Relaxed structures: CoNi5Cu4

In CoNi5Cu4, every Co atom was replaced by Ru, Rh or Ir. Each began in the structure of CoNi5Cu4, and the atoms and the lattice relaxed within its symmetry.

CoNi5Cu4 (P4/mmm), spin-polarized, relaxed in PBEsol (VASP):
{"group": "P4/mmm", "cell": {"a": 2.47, "c": 17.566}, "sites": [["Co", "1a", 0, 0, 0], ["Cu", "2g", 0, 0, 0.1982], ["Cu", "2g", 0, 0, 0.3993], ["Ni", "1d", 0.5, 0.5, 0.5], ["Ni", "2h", 0.5, 0.5, 0.0957], ["Ni", "2h", 0.5, 0.5, 0.2984]]}

CoNi5Cu4 (P4/mmm), spin-polarized, relaxed in SOGGA (VASP):
{"group": "P4/mmm", "cell": {"a": 2.462, "c": 17.506}, "sites": [["Co", "1a", 0, 0, 0], ["Cu", "2g", 0, 0, 0.1982], ["Cu", "2g", 0, 0, 0.3993], ["Ni", "1d", 0.5, 0.5, 0.5], ["Ni", "2h", 0.5, 0.5, 0.0958], ["Ni", "2h", 0.5, 0.5, 0.2985]]}

RuNi5Cu4 (P4/mmm), relaxed in SOGGA (VASP):
{"group": "P4/mmm", "cell": {"a": 2.523, "c": 17.217}, "sites": [["Cu", "2g", 0, 0, 0.2042], ["Cu", "2g", 0, 0, 0.4012], ["Ni", "1d", 0.5, 0.5, 0.5], ["Ni", "2h", 0.5, 0.5, 0.1033], ["Ni", "2h", 0.5, 0.5, 0.3023], ["Ru", "1a", 0, 0, 0]]}

RhNi5Cu4 (P4/mmm), spin-polarized, relaxed in SOGGA (VASP):
{"group": "P4/mmm", "cell": {"a": 2.52, "c": 17.317}, "sites": [["Cu", "2g", 0, 0, 0.2049], ["Cu", "2g", 0, 0, 0.4015], ["Ni", "1d", 0.5, 0.5, 0.5], ["Ni", "2h", 0.5, 0.5, 0.1045], ["Ni", "2h", 0.5, 0.5, 0.303], ["Rh", "1a", 0, 0, 0]]}

IrNi5Cu4 (P4/mmm), relaxed in SOGGA (VASP):
{"group": "P4/mmm", "cell": {"a": 2.548, "c": 17.055}, "sites": [["Cu", "2g", 0, 0, 0.2059], ["Cu", "2g", 0, 0, 0.4018], ["Ir", "1a", 0, 0, 0], ["Ni", "1d", 0.5, 0.5, 0.5], ["Ni", "2h", 0.5, 0.5, 0.105], ["Ni", "2h", 0.5, 0.5, 0.3035]]}
